Relaxed structures: MgNi3

Films of MgNi3 with (0001) faces were cut to different thicknesses. Each has the bulk's composition, and bare surfaces. The in-plane lattice was held at the bulk's, and all atoms relaxed.

MgNi3 (P63/mmc), spin-polarized, relaxed in PBEsol (VASP):
{"group": "P6_3/mmc", "cell": {"a": 5.14, "c": 4.109}, "sites": [["Mg", "2c", "1/3", "2/3", 0.25], ["Ni", "6h", 0.1592, 0.3184, 0.75]]}

MgNi3 (P63/mmc), spin-polarized, relaxed in LDA (our DFT code):
{"group": "P6_3/mmc", "cell": {"a": 5.069, "c": 4.056}, "sites": [["Mg", "2c", "1/3", "2/3", 0.25], ["Ni", "6h", 0.1597, 0.3195, 0.75]]}

The (0001) surface of MgNi3 (P63/mmc), 4.1 Å film, spin-polarized, relaxed in PBEsol (VASP):
8
Lattice="5.1403 0 0 -2.5702 4.4516 0 0 0 15.0541" pbc="T T F"
Mg 2.57 1.484 6.083
Ni 0 1.556 6.654
Ni -1.223 3.674 6.654
Ni 1.223 3.674 6.654
Ni 1.347 0.778 8.4
Ni 3.793 0.778 8.4
Ni 2.57 2.896 8.4
Mg 0 2.968 8.971

The (0001) surface of MgNi3 (P63/mmc), 4.1 Å film, spin-polarized, relaxed in LDA (our DFT code):
8
Lattice="5.0693 0 0 -2.5346 4.3901 0 0 0 15.0541" pbc="T T F"
Mg 2.535 1.463 6.084
Ni 0 1.535 6.665
Ni -1.206 3.623 6.665
Ni 1.206 3.623 6.665
Ni 1.329 0.767 8.389
Ni 3.74 0.767 8.389
Ni 2.535 2.856 8.389
Mg 0 2.927 8.97

The (0001) surface of MgNi3 (P63/mmc), 4.1 Å film, spin-polarized, relaxed in r2SCAN (our DFT code):
8
Lattice="5.1533 0 0 -2.5766 4.4629 0 0 0 15.0541" pbc="T T F"
Mg 2.577 1.488 6.071
Ni 0 1.564 6.655
Ni -1.222 3.681 6.655
Ni 1.222 3.681 6.655
Ni 1.354 0.782 8.399
Ni 3.799 0.782 8.399
Ni 2.577 2.899 8.399
Mg 0 2.975 8.983

The (0001) surface of MgNi3 (P63/mmc), 6.2 Å film, spin-polarized, relaxed in PBEsol (VASP):
12
Lattice="5.1403 0 0 -2.5702 4.4516 0 0 0 17.1082" pbc="T T F"
Mg 2.57 1.484 6.226
Ni 0 1.437 6.602
Ni -1.326 3.733 6.602
Ni 1.326 3.733 6.602
Ni 1.286 0.743 8.554
Ni 3.854 0.743 8.554
Mg 0 2.968 8.554
Ni 2.57 2.966 8.554
Ni 0 1.437 10.506
Ni -1.326 3.733 10.506
Ni 1.326 3.733 10.506
Mg 2.57 1.484 10.883

The (0001) surface of MgNi3 (P63/mmc), 6.2 Å film, spin-polarized, relaxed in LDA (our DFT code):
12
Lattice="5.0693 0 0 -2.5346 4.3901 0 0 0 17.1082" pbc="T T F"
Mg 2.535 1.463 6.223
Ni 0 1.421 6.632
Ni -1.304 3.679 6.632
Ni 1.304 3.679 6.632
Ni 1.278 0.738 8.554
Ni 3.791 0.738 8.554
Mg 0 2.927 8.554
Ni 2.535 2.914 8.554
Ni 0 1.421 10.476
Ni -1.304 3.679 10.476
Ni 1.304 3.679 10.476
Mg 2.535 1.463 10.885

The (0001) surface of MgNi3 (P63/mmc), 6.2 Å film, spin-polarized, relaxed in r2SCAN (our DFT code):
12
Lattice="5.1533 0 0 -2.5766 4.4629 0 0 0 17.1082" pbc="T T F"
Mg 2.577 1.488 6.241
Ni 0 1.439 6.597
Ni -1.33 3.743 6.597
Ni 1.33 3.743 6.597
Ni 1.285 0.742 8.554
Ni 3.868 0.742 8.554
Mg 0 2.975 8.554
Ni 2.577 2.979 8.554
Ni 0 1.439 10.511
Ni -1.33 3.743 10.511
Ni 1.33 3.743 10.511
Mg 2.577 1.488 10.867

The (0001) surface of MgNi3 (P63/mmc), 8.2 Å film, spin-polarized, relaxed in PBEsol (VASP):
16
Lattice="5.1403 0 0 -2.5702 4.4516 0 0 0 19.1623" pbc="T T F"
Mg 2.57 1.484 6.257
Ni 0 1.46 6.586
Ni -1.306 3.722 6.586
Ni 1.306 3.722 6.586
Ni 1.238 0.715 8.531
Ni 3.902 0.715 8.531
Ni 2.57 3.022 8.531
Mg 0 2.968 8.618
Mg 2.57 1.484 10.545
Ni 0 1.43 10.631
Ni -1.332 3.737 10.631
Ni 1.332 3.737 10.631
Ni 1.264 0.73 12.576
Ni 3.876 0.73 12.576
Ni 2.57 2.992 12.576
Mg 0 2.968 12.906

The (0001) surface of MgNi3 (P63/mmc), 8.2 Å film, spin-polarized, relaxed in LDA (our DFT code):
16
Lattice="5.0693 0 0 -2.5346 4.3901 0 0 0 19.1623" pbc="T T F"
Mg 2.535 1.463 6.272
Ni 0 1.443 6.626
Ni -1.285 3.669 6.626
Ni 1.285 3.669 6.626
Ni 1.226 0.708 8.546
Ni 3.843 0.708 8.546
Ni 2.535 2.974 8.546
Mg 0 2.927 8.629
Mg 2.535 1.463 10.533
Ni 0 1.416 10.617
Ni -1.308 3.682 10.617
Ni 1.308 3.682 10.617
Ni 1.25 0.722 12.536
Ni 3.819 0.722 12.536
Ni 2.535 2.947 12.536
Mg 0 2.927 12.891
